Computed properties of Na3BSeS2 (C2/c)

Na3BSeS2 was derived from Na3BS3 (C2/c) by replacing 33.3% of the S by Se in an ordered pattern.

How was it computed?
The geometry is from r2SCAN (VASP, 520 eV cutoff) under symmetry constraints. Single-point runs followed with the hybrid HSE06@PBE (GPAW). Values from PBEsol (VASP) follow a separate relaxation.

Computing times, on virtual CPUs of a shared Intel Xeon server
Method | k-points | One run
r2SCAN (VASP) | 4×4×3 | not given
r2SCAN (GPAW) | 4×4×3 | 11 min on 8 CPUs
PBEsol (VASP) | 4×4×3 | not given
r2SCAN+D3(BJ) (GPAW) | 4×4×3 | 11 min on 8 CPUs
HSE06@PBE (GPAW) | 3×3×2 | 2 min on 4 CPUs
One run is the wall time to compute the 14-atom cell from scratch, at fixed geometry with those k-points, plus any analysis of its bands, orbitals and charges, which differs between methods.

The formation energy's elemental references include the S8 molecule.

Where are the atoms?
The crystal is monoclinic (C2/c). Its primitive cell in extended XYZ format, in Å:
14
Lattice="-2.7855 -3.3854 -5.264 -2.7855 3.3854 -5.264 8.48 0 0.0101" pbc="T T T"
B 3.575 -2.886 -5.256
B -0.665 2.886 -5.261
Na -3.292 1.522 -6.295
Na 0.948 -1.522 -6.29
Na -1.393 1.693 -2.632
Na 2.847 -1.693 -2.627
Na 6.201 -1.522 -4.223
Na 1.961 1.522 -4.228
S 1.389 0.37 -1.419
S -2.72 0.37 -9.104
S 1.52 -0.37 -9.099
S 5.629 -0.37 -1.414
Se -0.665 0.862 -5.261
Se 3.575 -0.862 -5.256

What is known of its stability?
At 0 K, the machine-learned potential PET-OMat-S finds it unstable, with imaginary vibration at the zone centre (down to 32i cm⁻¹).

What does the calculation predict?
Method | Band gap (eV) | Formation energy (eV/atom) | Volume per atom (Å³) | Harmonic-mean electron mass (m_e)
r2SCAN | 2.80 | −1.086 | 21.57 | 1.334
HSE06@PBE | 3.44 | n/a | n/a | n/a
PBEsol | 2.30 | −0.889 | 21.51 | 1.178

In r2SCAN the gap is indirect; the valence edge is mainly S p and Se p.